Relaxed structures: HfCuAl2

One point defect at a time was put into HfCuAl2: Cu vacancy; Hf vacancy; Cu-on-Hf antisite. The perfect cell has 32 atoms. Its lattice was held, and the atoms relaxed.

HfCuAl2 (P4/mmm), relaxed in PBEsol:
{"group": "P4/mmm", "cell": {"a": 3.992, "c": 3.927}, "sites": [["Al", "2e", 0, 0.5, 0.5], ["Cu", "1c", 0.5, 0.5, 0], ["Hf", "1a", 0, 0, 0]]}

A neutral Cu vacancy in HfCuAl2 (P4/mmm), 32-atom cell, relaxed in r2SCAN:
{"group": "I4/mmm", "cell": {"a": 8.011, "c": 15.787}, "sites": [["Al", "16n", 0, 0.2479, 0.1245], ["Al", "16n", 0, 0.2532, 0.3734], ["Cu", "2a", 0, 0, 0], ["Cu", "4c", 0, 0.5, 0], ["Cu", "4d", 0, 0.5, 0.25], ["Cu", "4e", 0, 0, 0.2475], ["Hf", "8f", 0.25, 0.25, 0.25], ["Hf", "8h", 0.2468, 0.2468, 0.5]]}

A neutral Cu vacancy in HfCuAl2 (P4/mmm), 32-atom cell, relaxed in PBEsol:
{"group": "I4/mmm", "cell": {"a": 7.984, "c": 15.71}, "sites": [["Al", "16n", 0, 0.2481, 0.1245], ["Al", "16n", 0, 0.2526, 0.3736], ["Cu", "2a", 0, 0, 0], ["Cu", "4c", 0, 0.5, 0], ["Cu", "4d", 0, 0.5, 0.25], ["Cu", "4e", 0, 0, 0.2476], ["Hf", "8f", 0.25, 0.25, 0.25], ["Hf", "8h", 0.2471, 0.2471, 0.5]]}

A neutral Hf vacancy in HfCuAl2 (P4/mmm), 32-atom cell, relaxed in r2SCAN:
{"group": "I4/mmm", "cell": {"a": 8.011, "c": 15.787}, "sites": [["Al", "16n", 0, 0.242, 0.1183], ["Al", "16n", 0, 0.2508, 0.3744], ["Cu", "8f", 0.25, 0.25, 0.25], ["Cu", "8h", 0.2497, 0.2497, 0], ["Hf", "2b", 0, 0, 0.5], ["Hf", "4c", 0, 0.5, 0], ["Hf", "4d", 0, 0.5, 0.25], ["Hf", "4e", 0, 0, 0.2487]]}

A neutral Hf vacancy in HfCuAl2 (P4/mmm), 32-atom cell, relaxed in PBEsol:
{"group": "I4/mmm", "cell": {"a": 7.984, "c": 15.71}, "sites": [["Al", "16n", 0, 0.2419, 0.1181], ["Al", "16n", 0, 0.2509, 0.3743], ["Cu", "8f", 0.25, 0.25, 0.25], ["Cu", "8h", 0.2496, 0.2496, 0.5], ["Hf", "2b", 0, 0, 0.5], ["Hf", "4c", 0, 0.5, 0], ["Hf", "4d", 0, 0.5, 0.25], ["Hf", "4e", 0, 0, 0.2487]]}

A neutral Cu-on-Hf antisite in HfCuAl2 (P4/mmm), 32-atom cell, relaxed in r2SCAN:
{"group": "I4/mmm", "cell": {"a": 8.011, "c": 15.787}, "sites": [["Al", "16n", 0, 0.244, 0.1217], ["Al", "16n", 0, 0.2511, 0.3748], ["Cu", "2a", 0, 0, 0], ["Cu", "8f", 0.25, 0.25, 0.25], ["Cu", "8h", 0.2444, 0.2444, 0], ["Hf", "2b", 0, 0, 0.5], ["Hf", "4c", 0, 0.5, 0], ["Hf", "4d", 0, 0.5, 0.25], ["Hf", "4e", 0, 0, 0.2508]]}

A neutral Cu-on-Hf antisite in HfCuAl2 (P4/mmm), 32-atom cell, relaxed in PBEsol:
{"group": "I4/mmm", "cell": {"a": 7.984, "c": 15.71}, "sites": [["Al", "16n", 0, 0.2441, 0.1218], ["Al", "16n", 0, 0.2511, 0.3748], ["Cu", "2a", 0, 0, 0], ["Cu", "8f", 0.25, 0.25, 0.25], ["Cu", "8h", 0.2448, 0.2448, 0], ["Hf", "2b", 0, 0, 0.5], ["Hf", "4c", 0, 0.5, 0], ["Hf", "4d", 0, 0.5, 0.25], ["Hf", "4e", 0, 0, 0.2509]]}
